Relaxed structures: ZrFeRhGa

Hydrostatic pressure was applied to ZrFeRhGa. The atoms and the lattice relaxed at each pressure.

ZrFeRhGa (F-43m), relaxed in LDA (GPAW):
{"group": "F-43m", "cell": {"a": 6.066}, "sites": [["Fe", "4d", 0.25, 0.25, 0.75], ["Ga", "4b", 0, 0, 0.5], ["Rh", "4c", 0.25, 0.25, 0.25], ["Zr", "4a", 0, 0, 0]]}

ZrFeRhGa (F-43m), relaxed in MS-B86bl (VASP):
{"group": "F-43m", "cell": {"a": 6.164}, "sites": [["Fe", "4c", 0.25, 0.25, 0.25], ["Ga", "4b", 0, 0, 0.5], ["Rh", "4d", 0.25, 0.25, 0.75], ["Zr", "4a", 0, 0, 0]]}

ZrFeRhGa (F-43m), at 3 GPa, relaxed in r2SCAN (our DFT code):
{"group": "F-43m", "cell": {"a": 6.121}, "sites": [["Fe", "4d", 0.25, 0.25, 0.75], ["Ga", "4b", 0, 0, 0.5], ["Rh", "4c", 0.25, 0.25, 0.25], ["Zr", "4a", 0, 0, 0]]}

ZrFeRhGa (F-43m), at 3 GPa, relaxed in PBEsol (our DFT code):
{"group": "F-43m", "cell": {"a": 6.083}, "sites": [["Fe", "4c", 0.25, 0.25, 0.25], ["Ga", "4b", 0, 0, 0.5], ["Rh", "4d", 0.25, 0.25, 0.75], ["Zr", "4a", 0, 0, 0]]}

ZrFeRhGa (F-43m), at 3 GPa, relaxed in MS-B86bl (VASP):
{"group": "F-43m", "cell": {"a": 6.133}, "sites": [["Fe", "4d", 0.25, 0.25, 0.75], ["Ga", "4b", 0, 0, 0.5], ["Rh", "4c", 0.25, 0.25, 0.25], ["Zr", "4a", 0, 0, 0]]}

ZrFeRhGa (F-43m), at 3 GPa, relaxed in SCAN (GPAW):
{"group": "F-43m", "cell": {"a": 6.118}, "sites": [["Fe", "4c", 0.25, 0.25, 0.25], ["Ga", "4b", 0, 0, 0.5], ["Rh", "4d", 0.25, 0.25, 0.75], ["Zr", "4a", 0, 0, 0]]}

ZrFeRhGa (F-43m), at 3 GPa, relaxed in HSE06 (our DFT code):
{"group": "F-43m", "cell": {"a": 6.117}, "sites": [["Fe", "4d", 0.25, 0.25, 0.75], ["Ga", "4b", 0, 0, 0.5], ["Rh", "4c", 0.25, 0.25, 0.25], ["Zr", "4a", 0, 0, 0]]}

ZrFeRhGa (F-43m), at 6 GPa, relaxed in r2SCAN (our DFT code):
{"group": "F-43m", "cell": {"a": 6.092}, "sites": [["Fe", "4c", 0.25, 0.25, 0.25], ["Ga", "4b", 0, 0, 0.5], ["Rh", "4d", 0.25, 0.25, 0.75], ["Zr", "4a", 0, 0, 0]]}

ZrFeRhGa (F-43m), at 6 GPa, relaxed in PBEsol (our DFT code):
{"group": "F-43m", "cell": {"a": 6.055}, "sites": [["Fe", "4c", 0.25, 0.25, 0.25], ["Ga", "4b", 0, 0, 0.5], ["Rh", "4d", 0.25, 0.25, 0.75], ["Zr", "4a", 0, 0, 0]]}

ZrFeRhGa (F-43m), at 6 GPa, relaxed in MS-B86bl (VASP):
{"group": "F-43m", "cell": {"a": 6.103}, "sites": [["Fe", "4c", 0.25, 0.25, 0.25], ["Ga", "4b", 0, 0, 0.5], ["Rh", "4d", 0.25, 0.25, 0.75], ["Zr", "4a", 0, 0, 0]]}

ZrFeRhGa (F-43m), at 6 GPa, relaxed in SCAN (GPAW):
{"group": "F-43m", "cell": {"a": 6.09}, "sites": [["Fe", "4c", 0.25, 0.25, 0.25], ["Ga", "4b", 0, 0, 0.5], ["Rh", "4d", 0.25, 0.25, 0.75], ["Zr", "4a", 0, 0, 0]]}

ZrFeRhGa (F-43m), at 6 GPa, relaxed in HSE06 (our DFT code):
{"group": "F-43m", "cell": {"a": 6.089}, "sites": [["Fe", "4d", 0.25, 0.25, 0.75], ["Ga", "4b", 0, 0, 0.5], ["Rh", "4c", 0.25, 0.25, 0.25], ["Zr", "4a", 0, 0, 0]]}

ZrFeRhGa (F-43m), at 9 GPa, relaxed in r2SCAN (our DFT code):
{"group": "F-43m", "cell": {"a": 6.065}, "sites": [["Fe", "4d", 0.25, 0.25, 0.75], ["Ga", "4b", 0, 0, 0.5], ["Rh", "4c", 0.25, 0.25, 0.25], ["Zr", "4a", 0, 0, 0]]}

ZrFeRhGa (F-43m), at 9 GPa, relaxed in PBEsol (our DFT code):
{"group": "F-43m", "cell": {"a": 6.029}, "sites": [["Fe", "4d", 0.25, 0.25, 0.75], ["Ga", "4b", 0, 0, 0.5], ["Rh", "4c", 0.25, 0.25, 0.25], ["Zr", "4a", 0, 0, 0]]}

ZrFeRhGa (F-43m), at 9 GPa, relaxed in MS-B86bl (VASP):
{"group": "F-43m", "cell": {"a": 6.075}, "sites": [["Fe", "4c", 0.25, 0.25, 0.25], ["Ga", "4b", 0, 0, 0.5], ["Rh", "4d", 0.25, 0.25, 0.75], ["Zr", "4a", 0, 0, 0]]}

ZrFeRhGa (F-43m), at 9 GPa, relaxed in SCAN (GPAW):
{"group": "F-43m", "cell": {"a": 6.063}, "sites": [["Fe", "4d", 0.25, 0.25, 0.75], ["Ga", "4b", 0, 0, 0.5], ["Rh", "4c", 0.25, 0.25, 0.25], ["Zr", "4a", 0, 0, 0]]}

ZrFeRhGa (F-43m), at 9 GPa, relaxed in HSE06 (our DFT code):
{"group": "F-43m", "cell": {"a": 6.062}, "sites": [["Fe", "4d", 0.25, 0.25, 0.75], ["Ga", "4b", 0, 0, 0.5], ["Rh", "4c", 0.25, 0.25, 0.25], ["Zr", "4a", 0, 0, 0]]}

ZrFeRhGa (F-43m), at 12 GPa, relaxed in r2SCAN (our DFT code):
{"group": "F-43m", "cell": {"a": 6.04}, "sites": [["Fe", "4d", 0.25, 0.25, 0.75], ["Ga", "4b", 0, 0, 0.5], ["Rh", "4c", 0.25, 0.25, 0.25], ["Zr", "4a", 0, 0, 0]]}

ZrFeRhGa (F-43m), at 12 GPa, relaxed in PBEsol (our DFT code):
{"group": "F-43m", "cell": {"a": 6.005}, "sites": [["Fe", "4d", 0.25, 0.25, 0.75], ["Ga", "4b", 0, 0, 0.5], ["Rh", "4c", 0.25, 0.25, 0.25], ["Zr", "4a", 0, 0, 0]]}

ZrFeRhGa (F-43m), at 12 GPa, relaxed in LDA (VASP):
{"group": "F-43m", "cell": {"a": 5.966}, "sites": [["Fe", "4c", 0.25, 0.25, 0.25], ["Ga", "4b", 0, 0, 0.5], ["Rh", "4d", 0.25, 0.25, 0.75], ["Zr", "4a", 0, 0, 0]]}

ZrFeRhGa (F-43m), at 12 GPa, relaxed in MS-B86bl (VASP):
{"group": "F-43m", "cell": {"a": 6.048}, "sites": [["Fe", "4c", 0.25, 0.25, 0.25], ["Ga", "4b", 0, 0, 0.5], ["Rh", "4d", 0.25, 0.25, 0.75], ["Zr", "4a", 0, 0, 0]]}

ZrFeRhGa (F-43m), at 12 GPa, relaxed in SCAN (GPAW):
{"group": "F-43m", "cell": {"a": 6.038}, "sites": [["Fe", "4d", 0.25, 0.25, 0.75], ["Ga", "4b", 0, 0, 0.5], ["Rh", "4c", 0.25, 0.25, 0.25], ["Zr", "4a", 0, 0, 0]]}

ZrFeRhGa (F-43m), at 12 GPa, relaxed in HSE06 (our DFT code):
{"group": "F-43m", "cell": {"a": 6.036}, "sites": [["Fe", "4c", 0.25, 0.25, 0.25], ["Ga", "4b", 0, 0, 0.5], ["Rh", "4d", 0.25, 0.25, 0.75], ["Zr", "4a", 0, 0, 0]]}
